V2TaWC4 (C2/m)

V2TaWC4 was modelled from V2TaMoC4 (C2/m; itself made from HfTaC2 by substitution) by replacing Mo by W.

The geometry is from PBEsol (VASP, 520 eV cutoff) under symmetry constraints. Values from the machine-learned potential PET-OMat-S follow a separate relaxation.

Computing times, on virtual CPUs of a shared Intel Xeon (Granite Rapids) server
Method | k-points | One run
PBEsol (VASP) | 12×12×7 | not given
r2SCAN (our DFT code) | 12×12×7 | 3.4 min on 1 CPU
PET-OMat-S | n/a | under 1 s on 1 CPU
One run is the wall time to compute the 8-atom cell from scratch, at fixed geometry with those k-points, plus any analysis of its bands, orbitals and charges, which differs between methods.

The density of states is a broadened average over interpolated bands, and can be 20% or more from the value at the Fermi level itself. The formation energy's elemental references include diamond-cubic C.

The crystal is monoclinic (C2/m). Its primitive cell in JSON:
{"lattice_angstrom": [[4.973, -1.5109, -0.0065], [4.973, 1.5109, -0.0065], [-0.9036, 0.0, 5.1824]], "species": ["C", "C", "C", "C", "V", "V", "W", "Ta"], "fractional": [[0.8699, 0.8699, 0.1219], [0.1301, 0.1301, 0.8781], [0.3677, 0.3677, 0.6251], [0.6323, 0.6323, 0.3749], [0.7528, 0.7528, 0.7604], [0.2472, 0.2472, 0.2396], [0.5, 0.5, 0.0], [0.0, 0.0, 0.5]]}

Property | Method and value
Formation energy (eV/atom) | PBEsol gives −0.384, PET-OMat-S gives −0.338
Volume per atom (Å³) | PBEsol gives 9.73, PET-OMat-S gives 10.00
Bulk modulus (GPa) | PET-OMat-S gives 292
Density of states at E_F (states/eV per atom) | PBEsol gives 0.44

It has no band gap in PBEsol.

At 0 K, PET-OMat-S finds it unstable, with imaginary vibration at the zone centre (down to 99i cm⁻¹).